Relaxed structures: Sc6GaN7

The amount of P in Sc6GaN7 was varied, by putting it in place of one N atom (site 3 of 4) in cells of 28 and 14 atoms. In each cell the atoms and the lattice relaxed.

Sc6GaN7 (I4/mmm), relaxed in HISS+SOC:
{"group": "I4/mmm", "cell": {"a": 3.151, "c": 30.987}, "sites": [["Ga", "2a", 0, 0, 0], ["N", "2b", 0, 0, 0.5], ["N", "4e", 0, 0, 0.0682], ["N", "4e", 0, 0, 0.2137], ["N", "4e", 0, 0, 0.3586], ["Sc", "4e", 0, 0, 0.1412], ["Sc", "4e", 0, 0, 0.2863], ["Sc", "4e", 0, 0, 0.4319]]}

P substituting for N (site 3 of 4) in Sc6GaN7 (I4/mmm), 7.14% P, relaxed in r2SCAN:
28
Lattice="3.2427 3.254 -0.0005 3.2424 -3.2537 0.0005 -1.6214 -1.6245 -15.638" pbc="T T T"
N -0.002 -3.06 -15.626
N 3.24 -3.062 -15.62
Ga 1.62 -1.873 -15.608
Ga 1.618 1.385 -15.628
N 1.619 -1.592 -13.53
N 4.861 -1.591 -13.53
Sc -0.001 -0.034 -13.514
Sc 3.24 -0.036 -13.534
N 3.24 -3.246 -11.276
Sc 1.619 -1.634 -11.288
N 3.24 0.009 -11.308
Sc 1.619 1.621 -11.29
Sc 3.24 0 -9.178
N 1.619 -1.621 -9.067
N 4.861 -1.62 -9.066
Sc 3.24 -3.253 -9.006
N 3.24 -3.248 -6.68
Sc 1.62 -1.623 -6.683
Sc 4.86 -1.623 -6.683
P 3.241 0.006 -6.691
Sc -0.002 -0.006 -4.38
N 1.62 -1.618 -4.328
N 4.86 -1.618 -4.327
Sc 3.24 -0.01 -4.194
N 3.24 -3.22 -2.086
Sc 1.621 -1.66 -2.086
N 3.241 0.034 -2.054
Sc 1.617 1.594 -2.082

P substituting for N (site 3 of 4) in Sc6GaN7 (I4/mmm), 7.14% P, relaxed in PBEsol:
28
Lattice="3.2136 3.2201 -0.0003 3.2134 -3.22 0.0003 -1.6067 -1.6087 -15.577" pbc="T T T"
N -0.002 -3.066 -15.566
N 3.211 -3.068 -15.559
Ga 1.604 1.408 -15.567
Ga 1.606 -1.816 -15.546
N 1.604 -1.587 -13.454
N 4.818 -1.587 -13.455
Sc 3.211 -0.025 -13.467
Sc -0.001 -0.023 -13.445
N 3.211 -3.215 -11.221
Sc 1.605 -1.615 -11.237
N 3.212 0.005 -11.25
Sc 1.605 1.606 -11.239
Sc 3.211 0 -9.136
Sc 3.211 -3.22 -8.969
N 1.605 -1.605 -9.015
N 4.818 -1.605 -9.014
N 3.211 -3.214 -6.665
Sc 1.607 -1.608 -6.671
Sc 4.816 -1.608 -6.671
P 3.211 0.006 -6.662
Sc -0.002 -0.006 -4.373
N 1.606 -1.604 -4.325
N 4.817 -1.604 -4.325
Sc 3.211 -0.009 -4.191
N 3.211 -3.195 -2.101
Sc 1.606 -1.636 -2.093
N 3.212 0.026 -2.066
Sc 1.603 1.585 -2.088

P substituting for N (site 3 of 4) in Sc6GaN7 (I4/mmm), 7.14% P, relaxed in HSE06:
28
Lattice="3.238 3.2476 -0.0004 3.2373 -3.2469 0.0005 -1.6193 -1.6216 -15.6057" pbc="T T T"
N -0.003 -3.065 -15.593
N 3.235 -3.066 -15.587
Ga 1.616 -1.866 -15.576
Ga 1.614 1.385 -15.596
N 1.616 -1.593 -13.501
N 4.853 -1.593 -13.502
Sc -0.003 -0.028 -13.488
Sc 3.233 -0.029 -13.506
N 3.235 -3.239 -11.253
Sc 1.615 -1.628 -11.266
N 3.235 0.009 -11.285
Sc 1.615 1.618 -11.268
Sc 3.237 0.002 -9.16
N 1.613 -1.618 -9.05
N 4.849 -1.62 -9.05
Sc 3.233 -3.245 -8.989
Sc 1.604 -1.598 -6.671
N 0.04 0.01 -6.669
P 3.256 0.008 -6.675
Sc 1.597 1.603 -6.671
Sc -0.003 -0.006 -4.369
N 1.613 -1.614 -4.316
N 4.848 -1.617 -4.315
Sc 3.238 -0.008 -4.184
N 3.234 -3.217 -2.081
Sc 1.617 -1.65 -2.08
Sc 1.613 1.596 -2.077
N 3.236 0.03 -2.049

P substituting for N (site 3 of 4) in Sc6GaN7 (I4/mmm), 14.3% P, relaxed in r2SCAN:
14
Lattice="0 -3.3019 -0.0074 -3.287 0 0 1.6435 -1.6866 -16.1755" pbc="T T T"
Ga 1.63 -4.688 -16.11
N -0.014 -3.567 -16.053
Sc -0.014 -3.274 -14.016
N -1.657 -1.725 -13.963
Sc -1.657 -1.668 -11.802
N -0.014 -3.343 -11.74
Sc -0.014 -3.334 -9.629
N -1.657 -1.691 -9.525
Sc -1.657 -1.695 -7.312
P -0.014 -3.347 -6.865
Sc -0.014 -3.226 -4.177
N -1.657 -1.689 -4.127
N -0.014 -3.327 -1.951
Sc -1.657 -1.574 -2.011

P substituting for N (site 3 of 4) in Sc6GaN7 (I4/mmm), 14.3% P, relaxed in PBEsol:
14
Lattice="0 -3.2746 -0.0078 -3.2617 0 0 1.6308 -1.6749 -15.9991" pbc="T T T"
Ga 1.617 -4.681 -15.938
N -0.014 -3.511 -15.896
Sc -0.014 -3.253 -13.847
N -1.645 -1.705 -13.801
N -0.014 -3.314 -11.597
Sc -1.645 -1.655 -11.644
Sc -0.014 -3.306 -9.487
N -1.645 -1.677 -9.388
Sc -1.645 -1.68 -7.174
P -0.014 -3.319 -6.792
Sc -0.014 -3.212 -4.17
N -1.645 -1.668 -4.143
N -0.014 -3.297 -1.974
Sc -1.645 -1.572 -2.023

P substituting for N (site 3 of 4) in Sc6GaN7 (I4/mmm), 14.3% P, relaxed in HSE06:
14
Lattice="0 -3.2945 -0.0058 -3.2757 0 0 1.6378 -1.6749 -16.1634" pbc="T T T"
Ga 1.624 -4.676 -16.098
N -0.014 -3.54 -16.038
Sc -0.014 -3.265 -14.006
N -1.652 -1.713 -13.949
Sc -1.652 -1.655 -11.793
N -0.014 -3.332 -11.73
Sc -0.014 -3.317 -9.62
N -1.652 -1.68 -9.523
Sc -1.652 -1.685 -7.312
P -0.014 -3.327 -6.861
Sc -0.014 -3.232 -4.171
N -1.652 -1.678 -4.121
Sc -1.652 -1.582 -2.008
N -0.014 -3.318 -1.946

P substituting for N (site 3 of 4) in Sc6GaN7 (I4/mmm), 14.3% P, relaxed in HISS+SOC:
14
Lattice="0 -3.2998 -0.0033 -3.2703 0 0 1.6351 -1.6657 -16.0839" pbc="T T T"
Ga 1.621 -4.653 -16.024
N -0.014 -3.559 -15.957
Sc -0.014 -3.252 -13.944
N -1.649 -1.712 -13.889
N -0.014 -3.327 -11.673
Sc -1.649 -1.642 -11.734
Sc -0.014 -3.309 -9.556
N -1.649 -1.669 -9.481
Sc -1.649 -1.668 -7.253
P -0.014 -3.32 -6.83
Sc -0.014 -3.262 -4.154
N -1.649 -1.667 -4.102
Sc -1.649 -1.593 -1.997
N -0.014 -3.332 -1.924
